Relaxed structures: Ag5Se2Cl

In Ag5Se2Cl, every Se atom was replaced by S or Te. Each began in the structure of Ag5Se2Cl, and the atoms and the lattice relaxed within its symmetry.

Ag5S2Cl (C2/m), unstable to distortion according to a learned potential, relaxed in PBEsol (VASP):
{"group": "C2/m", "cell": {"a": 6.784, "b": 6.818, "c": 7.37, "beta": 115.99}, "sites": [["Ag", "2a", 0, 0, 0], ["Ag", "8j", 0.1344, 0.2202, 0.7236], ["Cl", "2b", 0, 0.5, 0], ["S", "4i", 0.1914, 0, 0.3627]]}

Ag5S2Cl (C2/m), unstable to distortion according to a learned potential, relaxed in r2SCAN (VASP):
{"group": "C2/m", "cell": {"a": 6.894, "b": 6.917, "c": 7.648, "beta": 116.34}, "sites": [["Ag", "2a", 0, 0, 0], ["Ag", "8j", 0.1293, 0.2274, 0.7197], ["Cl", "2b", 0, 0.5, 0], ["S", "4i", 0.182, 0, 0.3535]]}

Ag5Te2Cl (C2/m), relaxed in PBEsol (VASP) (doubtful: it relaxed to a cell whose proportions differ from the given one's by over 8%):
{"group": "C2/m", "cell": {"a": 7.052, "b": 7.055, "c": 8.14, "beta": 113.86}, "sites": [["Ag", "2a", 0, 0, 0], ["Ag", "8j", 0.1671, 0.2073, 0.7814], ["Cl", "2b", 0, 0.5, 0], ["Te", "4i", 0.2024, 0, 0.3645]]}

Ag5Te2Cl (C2/m), relaxed in r2SCAN (VASP):
{"group": "C2/m", "cell": {"a": 7.217, "b": 7.13, "c": 8.509, "beta": 113.59}, "sites": [["Ag", "2a", 0, 0, 0], ["Ag", "8j", 0.1662, 0.2093, 0.7839], ["Cl", "2b", 0, 0.5, 0], ["Te", "4i", 0.1928, 0, 0.3505]]}

Ag5Te2Cl (C2/m), held on the lattice of Ag5Se2Cl, relaxed in HSE06 (VASP):
{"group": "C2/m", "cell": {"a": 7.028, "b": 7.174, "c": 8.016, "beta": 115.93}, "sites": [["Ag", "2a", 0, 0, 0], ["Ag", "8j", 0.1042, 0.29, 0.7656], ["Cl", "2b", 0, 0.5, 0], ["Te", "4i", 0.1682, 0, 0.3752]]}

Ag5Te2Cl (C2/m), held on the lattice of Ag5Se2Cl, relaxed in PBEsol (VASP) (doubtful: it relaxed to a cell whose proportions differ from the given one's by over 8%):
{"group": "C2/m", "cell": {"a": 7.012, "b": 6.998, "c": 7.341, "beta": 116.54}, "sites": [["Ag", "2a", 0, 0, 0], ["Ag", "8j", 0.1573, 0.2085, 0.7689], ["Cl", "2b", 0, 0.5, 0], ["Te", "4i", 0.2258, 0, 0.4021]]}

Ag5Te2Cl (C2/m), held on the lattice of Ag5Se2Cl, relaxed in r2SCAN (VASP):
{"group": "C2/m", "cell": {"a": 7.106, "b": 7.087, "c": 7.631, "beta": 116.24}, "sites": [["Ag", "2a", 0, 0, 0], ["Ag", "8j", 0.1568, 0.2094, 0.7689], ["Cl", "2b", 0, 0.5, 0], ["Te", "4i", 0.2171, 0, 0.3887]]}
